Monoclinic HfZr2PtSe8 from first principles

This crystal was derived from HfZr2PtSe8 (P2/m; itself made from HfSe2 by substitution) by rearranging the Zr and Pt atoms into a pattern of space group C2/m.

r2SCAN+D3(BJ): meta-GGA DFT (VASP), gave the structure
G0W0@PBEsol: many-body GW (VASP), at the r2SCAN+D3(BJ) geometry

Computing times, on virtual CPUs of a shared Intel Xeon server
Method | k-points | One run
r2SCAN+D3(BJ) (VASP) | 3×3×3 | 6.1 min on 12 CPUs
HSE06+D3(BJ) (VASP) | 2×2×2 | 19 min on 16 CPUs
G0W0@PBEsol (VASP) | 2×2×2 | 32 min on 16 CPUs
One run is the wall time to compute the 24-atom cell from scratch, at fixed geometry with those k-points, plus any analysis of its bands, orbitals and charges, which differs between methods.

The G0W0@PBEsol gap is rough, as its basis and k-mesh aren't fully converged. Spin-orbit coupling is left out of the properties listed below, though the crystal holds Pt.

{"space_group": "C2/m (No. 12)", "abc_angstrom": [12.326, 7.434, 14.232], "angles": [90, 115.59, 90], "sites": [["Se", "8j", 0.0396, 0.2361, 0.3292], ["Se", "4i", 0.1732, 0, 0.5938], ["Se", "4i", 0.3301, 0, 0.4193], ["Se", "8j", 0.2087, 0.2618, 0.1687], ["Se", "4i", 0.0797, 0, 0.912], ["Se", "4i", 0.4176, 0, 0.0822], ["Zr", "4i", 0.3735, 0, 0.2498], ["Pt", "4i", 0.1257, 0, 0.7518], ["Hf", "4e", 0.25, 0.25, 0], ["Zr", "4h", 0, 0.2472, 0.5]]}

Property | r2SCAN+D3(BJ) | G0W0@PBEsol
Band gap (eV) | 0.53 | 0.82
Formation energy (eV/atom) | −1.216 | n/a
Volume per atom (Å³) | 24.50 | n/a
Harmonic-mean electron mass (m_e) | 0.752 | n/a

In r2SCAN+D3(BJ) the gap is indirect; the valence edge is mainly Se p; the conduction edge is mainly Pt d, Se p and Zr d. Rev-vdW-DF2 in the program VASP disagrees on the band gap, giving 0.15 eV. The tight-binding model GFN1-xTB has no result, as it relaxes the crystal to another structure.

At 0 K, the machine-learned potential PET-OMat-S+D3(BJ) finds it unstable, with imaginary vibration at the zone centre (down to 53i cm⁻¹). In r2SCAN+D3(BJ) another ordering, of space group Pm, lies 38 meV/atom lower.